Magnetic moments of Zn2CrMn2O8 (Pmn21)

The starting structure is that of Mg2Mn3O8 (Pmn21), with the Mn on one of its sites replaced by Cr, and Mg replaced by Zn.

VASP relaxed the atoms and the lattice in PBE+U, with PBE PAW potentials (O, Cr_pv, Mn_pv, Zn), a 520 eV cutoff, Gaussian smearing of 0.05 eV, U = 3.7 eV on Cr d, U = 3.9 eV on Mn d and 4×5×3 k-points along the computed cell's own vectors. r2SCAN was run once at that geometry, with no U, from the same starting spins. Its potential for Cr has the 3p shell in the core. The spins are collinear and spin–orbit coupling is left out, so no moment has an orbital part. An atom's moment is the part within a sphere round it, so the atoms' moments needn't add up to the cell's. In a test, such moments on V to Ni lay typically 0.2 to 0.4 μB from measured ordered moments. In a test, a search of spin orders like the one below ended with antiparallel spins for three in four known antiferromagnets, and with parallel ones for seven in eight ferromagnets.

Computing times, on virtual CPUs of a shared server
Method | k-points | Work | Runs | Total CPU time
PBE+U (VASP) | 4×5×3 | 1 cell of 26 atoms, relaxed | 4 | 3.1 h
r2SCAN (VASP) | 4×5×3 | 1 cell of 26 atoms, fixed geometry | 1 | 87 min
A total includes any relaxation, mostly from another method's geometry, and further runs for band edges, spin states, other properties or references, whose cells and meshes can differ.

The PBE+U formation energy is against the pure elements, each relaxed by the same method but with no U on Cr or Mn. It includes the fitted corrections of Wang et al. (2021) that the Materials Project uses: −0.687 eV for each O, −1.999 eV for each Cr and −1.668 eV for each Mn. In a test on known compounds, such values lay typically 0.05 eV per atom from measured enthalpies, and over 0.18 in one case of ten. It doesn't show whether the crystal is stable against other compounds.

The crystal is orthorhombic (Pmn21). Its 26-atom cell in fractional coordinates:
a, b, c = 5.834, 5.059, 9.455 Å; α, β, γ = 90°, 90°, 90°
O 0.5 0.1909 0.8935
O 0.5 0.833 0.3907
O 0.5 0.5132 0.6061
O 0.5 0.4601 0.115
O 0.72 0.981 0.6187
O 0.7407 0.3378 0.4006
O 0.7593 0.6622 0.9006
O 0.78 0.019 0.1187
O 0 0.167 0.8907
O 0 0.4868 0.1061
O 0 0.8091 0.3935
O 0 0.5399 0.615
O 0.22 0.019 0.1187
O 0.2407 0.6622 0.9006
O 0.2593 0.3378 0.4006
O 0.28 0.981 0.6187
Cr 0.5 0.1807 0.4953
Cr 0 0.8193 0.9953
Mn 0.7429 0.3316 0.0011
Mn 0.7571 0.6684 0.5011
Mn 0.2429 0.6684 0.5011
Mn 0.2571 0.3316 0.0011
Zn 0.5 0.8362 0.7864
Zn 0.5 0.8316 0.178
Zn 0 0.1684 0.678
Zn 0 0.1638 0.2864

Spin moments in μB, in the same order of atoms:
PBE+U: −0.04 −0.07 −0.07 −0.09 −0.06 −0.13 −0.13 −0.06 −0.07 −0.07 −0.04 −0.09 −0.06 −0.13 −0.13 −0.06 2.24 2.24 3.16 3.16 3.16 3.16 0.00 0.01 0.01 0.00
r2SCAN: 0.05 −0.01 0.00 −0.01 −0.02 −0.09 −0.09 −0.02 −0.01 0.00 0.05 −0.01 −0.02 −0.09 −0.09 −0.02 2.15 2.15 2.93 2.93 2.93 2.93 0.02 0.02 0.02 0.02

Net spin moment of the 26-atom cell: PBE+U gives 16.00 μB, r2SCAN gives 16.00 μB
Formation energy: PBE+U gives −1.880 eV/atom
Volume: PBE+U gives 10.73 Å³ per atom

In PBE+U the state given has parallel spins, and a gap at the computed k-points. Its spins started with sizes of 4 μB on Cr and 5 μB on Mn. The crystal was first relaxed from a start with parallel spins, and two other patterns of signs were then tried at that geometry. The first state is the one given. The nearest other had antiparallel spins that cancel, and lay 3 meV per atom of Cr or Mn above it. So small a difference leaves the true order open. The relaxation kept the symmetry of the atoms and their starting spins. Any distortions of under 0.02 Å were then averaged out.